Relaxed structures: Zn2SeTe

Films of Zn2SeTe with (11-20) faces were cut to different thicknesses. Each has the bulk's composition, and bare surfaces. The in-plane lattice was held at the bulk's, and all atoms relaxed.

Zn2SeTe (P3m1), relaxed in LDA (VASP):
{"group": "P3m1", "cell": {"a": 4.09, "c": 6.729}, "sites": [["Se", "1b", "1/3", "2/3", 0.376], ["Te", "1c", "2/3", "1/3", 0.8719], ["Zn", "1b", "1/3", "2/3", 0.0168], ["Zn", "1c", "2/3", "1/3", 0.4852]]}

The (11-20) surface of Zn2SeTe (P3m1), 4.1 Å film, relaxed in LDA (VASP):
8
Lattice="6.7293 0 0 0 7.0844 0 0 0 15.0453" pbc="T T F"
Te 0.963 5.959 6.158
Se 4.339 1.125 6.468
Zn 6.554 0.876 7.243
Zn 3.285 6.209 7.162
Zn 6.554 4.418 7.803
Zn 3.285 2.667 7.883
Se 4.339 4.667 8.578
Te 0.963 2.417 8.887

The (11-20) surface of Zn2SeTe (P3m1), 6.1 Å film, relaxed in LDA (VASP):
12
Lattice="6.7293 0 0 0 7.0844 0 0 0 17.0906" pbc="T T F"
Te 0.892 5.747 6.24
Se 4.248 1.254 6.467
Zn 6.511 0.821 6.921
Zn 3.254 6.268 7.009
Zn 3.594 2.302 8.545
Te 0.952 2.423 8.545
Se 4.304 4.715 8.545
Zn 0.034 4.885 8.545
Zn 3.254 6.268 10.081
Zn 6.511 0.821 10.17
Se 4.248 1.254 10.623
Te 0.892 5.747 10.85

The (11-20) surface of Zn2SeTe (P3m1), 8.2 Å film, relaxed in LDA (VASP):
16
Lattice="6.7293 0 0 0 7.0844 0 0 0 19.1359" pbc="T T F"
Te 0.885 5.785 6.132
Se 4.235 1.219 6.54
Zn 6.491 0.777 7.018
Zn 3.19 6.257 7.08
Zn 6.722 4.827 8.355
Zn 3.552 2.348 8.539
Te 0.922 2.406 8.603
Se 4.285 4.718 8.556
Te 0.922 5.948 10.533
Se 4.285 1.176 10.58
Zn 3.552 5.89 10.597
Zn 6.722 1.285 10.781
Zn 3.19 2.715 12.056
Zn 6.491 4.319 12.118
Se 4.235 4.761 12.595
Te 0.885 2.243 13.004
